Relaxed structures: ZnAs2

One point defect at a time was put into ZnAs2: As-on-Zn antisite; Zn-on-As antisite; H interstitial. The perfect cell has 24 atoms. Its lattice was held, and the atoms relaxed.

ZnAs2 (I4122), relaxed in LDA (SIESTA):
{"group": "I4_122", "cell": {"a": 7.535, "c": 4.353}, "sites": [["As", "8f", 0.0424, 0.25, 0.625], ["Zn", "4a", 0, 0, 0]]}

A neutral As-on-Zn antisite in ZnAs2 (I4122), 24-atom cell, relaxed in r2SCAN (VASP):
{"group": "I222", "cell": {"a": 8.809, "b": 10.821, "c": 10.821}, "sites": [["As", "2a", 0, 0, 0], ["As", "8k", 0.0607, 0.3502, 0.8991], ["As", "8k", 0.0643, 0.1465, 0.6], ["As", "8k", 0.1857, 0.3502, 0.6], ["As", "8k", 0.1998, 0.1551, 0.8952], ["Zn", "2b", 0, 0.5, 0.5], ["Zn", "4f", 0.2475, 0.5, 0], ["Zn", "8k", 0.1182, 0.2389, 0.246]]}

A neutral As-on-Zn antisite in ZnAs2 (I4122), 24-atom cell, relaxed in PBEsol (VASP):
{"group": "I222", "cell": {"a": 8.742, "b": 10.704, "c": 10.704}, "sites": [["As", "2a", 0, 0, 0], ["As", "8k", 0.0602, 0.3528, 0.8965], ["As", "8k", 0.0653, 0.1443, 0.6016], ["As", "8k", 0.1859, 0.3527, 0.602], ["As", "8k", 0.1993, 0.1527, 0.8926], ["Zn", "2b", 0, 0.5, 0.5], ["Zn", "4f", 0.2461, 0.5, 0], ["Zn", "8k", 0.1177, 0.2371, 0.246]]}

A neutral As-on-Zn antisite in ZnAs2 (I4122), 24-atom cell, relaxed in LDA (SIESTA):
{"group": "I222", "cell": {"a": 8.706, "b": 10.656, "c": 10.656}, "sites": [["As", "2a", 0, 0, 0], ["As", "8k", 0.0596, 0.3537, 0.8947], ["As", "8k", 0.066, 0.1416, 0.6028], ["As", "8k", 0.1846, 0.3533, 0.6033], ["As", "8k", 0.201, 0.1515, 0.8908], ["Zn", "2b", 0, 0.5, 0.5], ["Zn", "4f", 0.2437, 0.5, 0], ["Zn", "8k", 0.1174, 0.2349, 0.246]]}

A neutral Zn-on-As antisite in ZnAs2 (I4122), 24-atom cell, relaxed in r2SCAN (VASP):
24
Lattice="0 0 -8.8085 0 -7.6519 -4.4043 -7.6519 0 4.4043" pbc="T T T"
As -1.895 -3.458 -9.319
Zn -4.573 -5.739 -8.258
As -5.706 -7.49 -7.116
As -1.892 -0.331 -7.135
Zn -3.964 -3.542 -6.563
As -7.211 -5.785 -6.12
As -0.381 -1.913 -6.056
Zn -3.745 -7.567 -5.553
Zn -3.964 -0.284 -5.549
As -1.892 -3.494 -4.976
As -5.737 -4.239 -4.939
Zn -7.629 -7.646 -4.438
Zn -7.622 -0.023 -4.389
As -4.164 -5.739 -3.854
As -3.416 -1.988 -3.808
Zn -7.629 -3.831 -3.269
As -5.737 -7.239 -2.768
As -1.895 -0.368 -2.793
Zn -3.745 -3.91 -2.154
As -0.373 -1.913 -1.652
As -7.211 -5.693 -1.587
As -5.706 -3.988 -0.591
As -3.416 -1.838 0.505
Zn -7.622 -3.803 1.086

A neutral Zn-on-As antisite in ZnAs2 (I4122), 24-atom cell, relaxed in PBEsol (VASP):
24
Lattice="0 0 -8.7422 0 -7.5691 -4.3711 -7.5691 0 4.3711" pbc="T T T"
As -1.864 -3.432 -9.237
Zn -4.507 -5.677 -8.196
As -5.644 -7.47 -7.076
As -1.88 -0.276 -7.057
Zn -3.941 -3.518 -6.559
As -7.152 -5.735 -6.085
As -0.346 -1.892 -6.01
Zn -3.683 -7.454 -5.532
Zn -3.941 -0.267 -5.462
As -1.88 -3.509 -4.964
As -5.675 -4.163 -4.902
Zn -7.541 -7.563 -4.403
Zn -7.567 -0.001 -4.356
As -4.087 -5.677 -3.825
As -3.408 -1.994 -3.769
Zn -7.541 -3.79 -3.246
As -1.864 -0.353 -2.783
As -5.675 -7.19 -2.748
Zn -3.683 -3.9 -2.118
As -7.152 -5.618 -1.565
As -0.32 -1.892 -1.639
As -5.644 -3.884 -0.573
As -3.408 -1.79 0.49
Zn -7.567 -3.783 1.077

A neutral Zn-on-As antisite in ZnAs2 (I4122), 24-atom cell, relaxed in LDA (SIESTA):
24
Lattice="0 0 -8.7065 0 -7.5348 -4.3533 -7.5348 0 4.3533" pbc="T T T"
As -1.861 -3.438 -9.185
Zn -4.305 -5.651 -8.162
As -5.612 -7.431 -7.108
As -1.897 -0.245 -7
Zn -3.935 -3.572 -6.619
As -7.13 -5.703 -6.066
As -0.335 -1.884 -5.986
Zn -3.689 -7.413 -5.533
Zn -3.935 -0.196 -5.353
As -1.897 -3.523 -4.971
As -5.643 -4.112 -4.891
Zn -7.484 -7.534 -4.391
Zn -0.051 -7.52 -4.332
As -4.054 -5.651 -3.809
As -3.415 -2.003 -3.745
Zn -0.051 -3.782 -3.286
Zn -7.484 -3.768 -3.228
As -1.861 -0.329 -2.786
As -5.643 -7.19 -2.727
Zn -3.689 -3.889 -2.085
As -7.13 -5.599 -1.552
As -0.289 -1.884 -1.632
As -5.612 -3.871 -0.51
As -3.415 -1.764 0.48

A neutral H interstitial in ZnAs2 (I4122), 24-atom cell, relaxed in r2SCAN (VASP):
25
Lattice="0 0 -8.8085 0 -7.6519 -4.4043 -7.6519 0 4.4043" pbc="T T T"
Zn -3.788 -7.627 -9.92
H -0.17 -6.444 -9.53
As -1.897 -3.441 -9.41
As -4.188 -5.717 -8.283
Zn -0.023 -3.847 -7.755
As -5.736 -7.255 -7.186
As -1.895 -0.344 -7.181
Zn -3.806 -3.796 -6.655
As -7.17 -5.51 -6.289
As -0.378 -1.919 -6.12
Zn -3.838 -7.636 -5.514
As -5.704 -4.119 -4.964
As -1.931 -3.427 -4.994
Zn -0.005 -7.594 -4.432
As -4.194 -5.708 -3.913
As -3.449 -1.885 -3.878
As -1.951 -0.331 -2.761
As -5.684 -7.245 -2.747
Zn -3.799 -3.806 -2.254
As -7.26 -5.72 -1.697
As -0.383 -1.85 -1.67
As -5.707 -4.182 -0.625
Zn -7.519 -0.359 0.161
As -3.416 -1.89 0.519
Zn -7.585 -3.558 0.932

A neutral H interstitial in ZnAs2 (I4122), 24-atom cell, relaxed in PBEsol (VASP):
25
Lattice="0 0 -8.7422 0 -7.5691 -4.3711 -7.5691 0 4.3711" pbc="T T T"
Zn -3.737 -7.539 -9.838
H -0.244 -6.318 -9.441
As -1.894 -3.43 -9.329
As -4.117 -5.676 -8.2
Zn -0.018 -3.805 -7.707
As -5.667 -7.268 -7.119
As -1.897 -0.289 -7.141
Zn -3.783 -3.752 -6.606
As -7.107 -5.481 -6.251
As -0.351 -1.89 -6.109
Zn -3.762 -7.546 -5.484
As -1.911 -3.422 -4.969
As -5.649 -4.042 -4.926
Zn -0.007 -7.507 -4.393
As -4.098 -5.641 -3.884
As -3.434 -1.852 -3.843
As -1.899 -0.276 -2.764
As -5.616 -7.176 -2.716
Zn -3.761 -3.763 -2.234
As -7.232 -5.651 -1.683
As -0.345 -1.842 -1.639
As -5.657 -4.118 -0.606
Zn -7.363 -0.437 0.156
As -3.43 -1.862 0.515
Zn -7.508 -3.492 0.923

A neutral H interstitial in ZnAs2 (I4122), 24-atom cell, relaxed in LDA (SIESTA):
25
Lattice="0 0 -8.7065 0 -7.5348 -4.3533 -7.5348 0 4.3533" pbc="T T T"
Zn -3.705 -7.491 -9.788
H -0.272 -6.3 -9.351
As -1.892 -3.438 -9.294
As -4.082 -5.636 -8.16
Zn -0.027 -3.797 -7.681
As -5.643 -7.262 -7.09
As -1.892 -0.258 -7.121
Zn -3.774 -3.721 -6.575
As -7.119 -5.477 -6.214
As -0.332 -1.877 -6.103
Zn -3.743 -7.514 -5.473
As -1.898 -3.433 -4.953
As -5.636 -4.008 -4.913
Zn -0.004 -7.465 -4.378
As -4.058 -5.613 -3.877
As -3.432 -1.837 -3.83
As -1.878 -0.246 -2.758
As -5.579 -7.16 -2.696
Zn -3.74 -3.746 -2.239
As -7.22 -5.623 -1.679
As -0.318 -1.832 -1.625
As -5.628 -4.073 -0.612
Zn -7.297 -0.476 0.16
As -3.44 -1.847 0.51
Zn -7.468 -3.474 0.923
